Computed properties of Li2MgI4 (P-1)

This crystal was derived from Li2MgBr4 (Cmmm) by replacing Br by I, then rearranging the Li and Mg atoms into a pattern of space group P-1.

VASP relaxed the cell in HSE06, with PBE PAW potentials (Li_sv, Mg, I_GW), a 520 eV cutoff, Gaussian smearing of 0.02 eV, 25% exact exchange screened at 0.2 1/Å, and energies, forces and stresses corrected to twice the k-points along each axis by r2SCAN's change. That geometry also served for G0W0@r2SCAN (VASP).

Computing times, on virtual CPUs of a shared AMD EPYC server
Method | k-points | One run
HSE06 (VASP) | 2×2×2 | 5.7 min on 8 CPUs
r2SCAN (VASP) | 5×5×5 | 6.2 min on 16 CPUs
HSE12 (VASP) | 3×3×3 | 14 min on 16 CPUs
G0W0@r2SCAN (VASP) | 2×2×2 | 20 min on 16 CPUs
evGW0@PBEsol (VASP) | 2×2×2 | 18 min on 16 CPUs
One run is the wall time to compute the 14-atom cell from scratch, at fixed geometry with those k-points, plus any analysis of its bands, orbitals and charges, which differs between methods. Semilocal runs correct the energies, forces and stresses of HSE06 (VASP) for a coarse k-mesh, and a single run's time leaves them out.

The G0W0@r2SCAN gap is rough, as its basis and k-mesh aren't fully converged. Spin-orbit coupling is left out of the properties listed below, though the crystal holds I. The formation energy's elemental references include the I2 molecule. The HSE06 k-mesh is coarse, which can put its gap about 0.05 eV off.

The crystal is triclinic (P-1). Its primitive cell in fractional coordinates:
a, b, c = 8.468, 8.476, 8.415 Å; α, β, γ = 88.47°, 59.62°, 59.69°
Li 0.75 0 0.5
Li 0.25 0 0.5
Li 0.75 0.5 0
Li 0.75 0.5 0.5
Mg 0.25 0.5 0
Mg 0.25 0.5 0.5
I 0.726 0.2677 0.268
I 0.2472 0.261 0.2565
I 0.2528 0.739 0.7435
I 0.774 0.7323 0.732
I 0.7645 0.7414 0.2427
I 0.2511 0.7474 0.2446
I 0.7355 0.2586 0.7573
I 0.2489 0.2526 0.7554

Band gap (eV): HSE06 gives 3.38, G0W0@r2SCAN gives 4.42
Formation energy (eV/atom): HSE06 gives −1.309
Volume per atom (Å³): HSE06 gives 30.59

In HSE06 the gap is direct in this ordered cell; the valence edge is mainly I p. The self-consistent evGW0@PBEsol in the program VASP gives a band gap of 4.15 eV.

At 0 K, the machine-learned potential PET-MAD-S 1.6 finds no imaginary vibration at the zone centre. In HSE06 another ordering, of space group Cmmm, lies 30 meV/atom lower.